Relaxed structures: ZrRuNiIn

In ZrRuNiIn, one Zr atom in 8 was replaced by Sc, V or Hf. All runs used one cell of 32 atoms, in which the atoms and the lattice relaxed.

ZrRuNiIn (F-43m), relaxed in r2SCAN+SOC:
{"group": "F-43m", "cell": {"a": 6.381}, "sites": [["In", "4b", 0, 0, 0.5], ["Ni", "4d", 0.25, 0.25, 0.75], ["Ru", "4c", 0.25, 0.25, 0.25], ["Zr", "4a", 0, 0, 0]]}

ZrRuNiIn (F-43m), relaxed in HSE06:
{"group": "F-43m", "cell": {"a": 6.367}, "sites": [["In", "4b", 0, 0, 0.5], ["Ni", "4d", 0.25, 0.25, 0.75], ["Ru", "4c", 0.25, 0.25, 0.25], ["Zr", "4a", 0, 0, 0]]}

Sc substituting for Zr in ZrRuNiIn (F-43m), 1 in 8, relaxed in r2SCAN:
{"group": "F-43m", "cell": {"a": 12.749}, "sites": [["In", "4c", 0.25, 0.25, 0.25], ["In", "4d", 0.25, 0.25, 0.75], ["In", "24f", 0, 0, 0.2488], ["Ni", "16e", 0.1245, 0.1245, 0.6245], ["Ni", "16e", 0.1253, 0.1253, 0.1253], ["Ru", "16e", 0.1248, 0.1248, 0.3752], ["Ru", "16e", 0.1255, 0.1255, 0.8745], ["Sc", "4a", 0, 0, 0], ["Zr", "4b", 0, 0, 0.5], ["Zr", "24g", 0.0001, 0.25, 0.75]]}

Sc substituting for Zr in ZrRuNiIn (F-43m), 1 in 8, relaxed in PBEsol:
{"group": "F-43m", "cell": {"a": 12.669}, "sites": [["In", "4c", 0.25, 0.25, 0.25], ["In", "4d", 0.25, 0.25, 0.75], ["In", "24f", 0, 0, 0.2488], ["Ni", "16e", 0.1245, 0.1245, 0.6245], ["Ni", "16e", 0.1253, 0.1253, 0.1253], ["Ru", "16e", 0.1248, 0.1248, 0.3752], ["Ru", "16e", 0.1254, 0.1254, 0.8746], ["Sc", "4a", 0, 0, 0], ["Zr", "4b", 0, 0, 0.5], ["Zr", "24g", 0.0002, 0.25, 0.75]]}

Sc substituting for Zr in ZrRuNiIn (F-43m), 1 in 8, relaxed in r2SCAN+SOC:
{"group": "F-43m", "cell": {"a": 12.748}, "sites": [["In", "4c", 0.25, 0.25, 0.25], ["In", "4d", 0.25, 0.25, 0.75], ["In", "24f", 0, 0, 0.2488], ["Ni", "16e", 0.1245, 0.1245, 0.6245], ["Ni", "16e", 0.1253, 0.1253, 0.1253], ["Ru", "16e", 0.1248, 0.1248, 0.3752], ["Ru", "16e", 0.1255, 0.1255, 0.8745], ["Sc", "4a", 0, 0, 0], ["Zr", "4b", 0, 0, 0.5], ["Zr", "24g", 0.0001, 0.25, 0.75]]}

Sc substituting for Zr in ZrRuNiIn (F-43m), 1 in 8, relaxed in HSE06:
{"group": "F-43m", "cell": {"a": 12.722}, "sites": [["In", "4c", 0.25, 0.25, 0.25], ["In", "4d", 0.25, 0.25, 0.75], ["In", "24f", 0, 0, 0.2489], ["Ni", "16e", 0.1245, 0.1245, 0.6245], ["Ni", "16e", 0.1254, 0.1254, 0.1254], ["Ru", "16e", 0.1248, 0.1248, 0.3752], ["Ru", "16e", 0.1256, 0.1256, 0.8744], ["Sc", "4a", 0, 0, 0], ["Zr", "4b", 0, 0, 0.5], ["Zr", "24g", 0.0001, 0.25, 0.75]]}

V substituting for Zr in ZrRuNiIn (F-43m), 1 in 8, relaxed in r2SCAN:
{"group": "F-43m", "cell": {"a": 12.699}, "sites": [["In", "4c", 0.25, 0.25, 0.25], ["In", "4d", 0.25, 0.25, 0.75], ["In", "24f", 0, 0, 0.2498], ["Ni", "16e", 0.121, 0.121, 0.121], ["Ni", "16e", 0.1251, 0.1251, 0.6251], ["Ru", "16e", 0.1189, 0.1189, 0.8811], ["Ru", "16e", 0.1246, 0.1246, 0.3754], ["V", "4a", 0, 0, 0], ["Zr", "4b", 0, 0, 0.5], ["Zr", "24g", 0.0006, 0.25, 0.75]]}

V substituting for Zr in ZrRuNiIn (F-43m), 1 in 8, relaxed in PBEsol:
{"group": "F-43m", "cell": {"a": 12.622}, "sites": [["In", "4c", 0.25, 0.25, 0.25], ["In", "4d", 0.25, 0.25, 0.75], ["In", "24f", 0, 0, 0.2501], ["Ni", "16e", 0.1213, 0.1213, 0.1213], ["Ni", "16e", 0.1252, 0.1252, 0.6252], ["Ru", "16e", 0.1188, 0.1188, 0.8812], ["Ru", "16e", 0.1247, 0.1247, 0.3753], ["V", "4a", 0, 0, 0], ["Zr", "4b", 0, 0, 0.5], ["Zr", "24g", 0.0005, 0.25, 0.75]]}

V substituting for Zr in ZrRuNiIn (F-43m), 1 in 8, relaxed in r2SCAN+SOC:
{"group": "F-43m", "cell": {"a": 12.699}, "sites": [["In", "4c", 0.25, 0.25, 0.25], ["In", "4d", 0.25, 0.25, 0.75], ["In", "24f", 0, 0, 0.2499], ["Ni", "16e", 0.1209, 0.1209, 0.1209], ["Ni", "16e", 0.1252, 0.1252, 0.6252], ["Ru", "16e", 0.1189, 0.1189, 0.8811], ["Ru", "16e", 0.1246, 0.1246, 0.3754], ["V", "4a", 0, 0, 0], ["Zr", "4b", 0, 0, 0.5], ["Zr", "24g", 0.0005, 0.25, 0.75]]}

V substituting for Zr in ZrRuNiIn (F-43m), 1 in 8, relaxed in HSE06:
{"group": "F-43m", "cell": {"a": 12.667}, "sites": [["In", "4c", 0.25, 0.25, 0.25], ["In", "4d", 0.25, 0.25, 0.75], ["In", "24f", 0, 0, 0.2491], ["Ni", "16e", 0.1213, 0.1213, 0.1213], ["Ni", "16e", 0.1252, 0.1252, 0.6252], ["Ru", "16e", 0.1192, 0.1192, 0.8808], ["Ru", "16e", 0.1244, 0.1244, 0.3756], ["V", "4a", 0, 0, 0], ["Zr", "4b", 0, 0, 0.5], ["Zr", "24g", 0.0007, 0.25, 0.75]]}

Hf substituting for Zr in ZrRuNiIn (F-43m), 1 in 8, relaxed in r2SCAN:
{"group": "F-43m", "cell": {"a": 12.754}, "sites": [["Hf", "4a", 0, 0, 0], ["In", "4c", 0.25, 0.25, 0.25], ["In", "4d", 0.25, 0.25, 0.75], ["In", "24f", 0, 0, 0.25], ["Ni", "16e", 0.1241, 0.1241, 0.1241], ["Ni", "16e", 0.125, 0.125, 0.625], ["Ru", "16e", 0.1244, 0.1244, 0.8756], ["Ru", "16e", 0.125, 0.125, 0.375], ["Zr", "4b", 0, 0, 0.5], ["Zr", "24g", 0.0001, 0.25, 0.75]]}

Hf substituting for Zr in ZrRuNiIn (F-43m), 1 in 8, relaxed in PBEsol:
{"group": "F-43m", "cell": {"a": 12.676}, "sites": [["Hf", "4a", 0, 0, 0], ["In", "4c", 0.25, 0.25, 0.25], ["In", "4d", 0.25, 0.25, 0.75], ["In", "24f", 0, 0, 0.2501], ["Ni", "16e", 0.1243, 0.1243, 0.1243], ["Ni", "16e", 0.125, 0.125, 0.625], ["Ru", "16e", 0.1245, 0.1245, 0.8755], ["Ru", "16e", 0.125, 0.125, 0.375], ["Zr", "4b", 0, 0, 0.5], ["Zr", "24g", 0.0001, 0.25, 0.75]]}

Hf substituting for Zr in ZrRuNiIn (F-43m), 1 in 8, relaxed in r2SCAN+SOC:
{"group": "F-43m", "cell": {"a": 12.754}, "sites": [["Hf", "4a", 0, 0, 0], ["In", "4c", 0.25, 0.25, 0.25], ["In", "4d", 0.25, 0.25, 0.75], ["In", "24f", 0, 0, 0.25], ["Ni", "16e", 0.124, 0.124, 0.124], ["Ni", "16e", 0.125, 0.125, 0.625], ["Ru", "16e", 0.1244, 0.1244, 0.8756], ["Ru", "16e", 0.125, 0.125, 0.375], ["Zr", "4b", 0, 0, 0.5], ["Zr", "24g", 0.0001, 0.25, 0.75]]}

Hf substituting for Zr in ZrRuNiIn (F-43m), 1 in 8, relaxed in HSE06:
{"group": "F-43m", "cell": {"a": 12.728}, "sites": [["Hf", "4a", 0, 0, 0], ["In", "4c", 0.25, 0.25, 0.25], ["In", "4d", 0.25, 0.25, 0.75], ["In", "24f", 0, 0, 0.2501], ["Ni", "16e", 0.1244, 0.1244, 0.1244], ["Ni", "16e", 0.125, 0.125, 0.625], ["Ru", "16e", 0.1246, 0.1246, 0.8754], ["Ru", "16e", 0.125, 0.125, 0.375], ["Zr", "4b", 0, 0, 0.5], ["Zr", "24g", 0.0001, 0.25, 0.75]]}
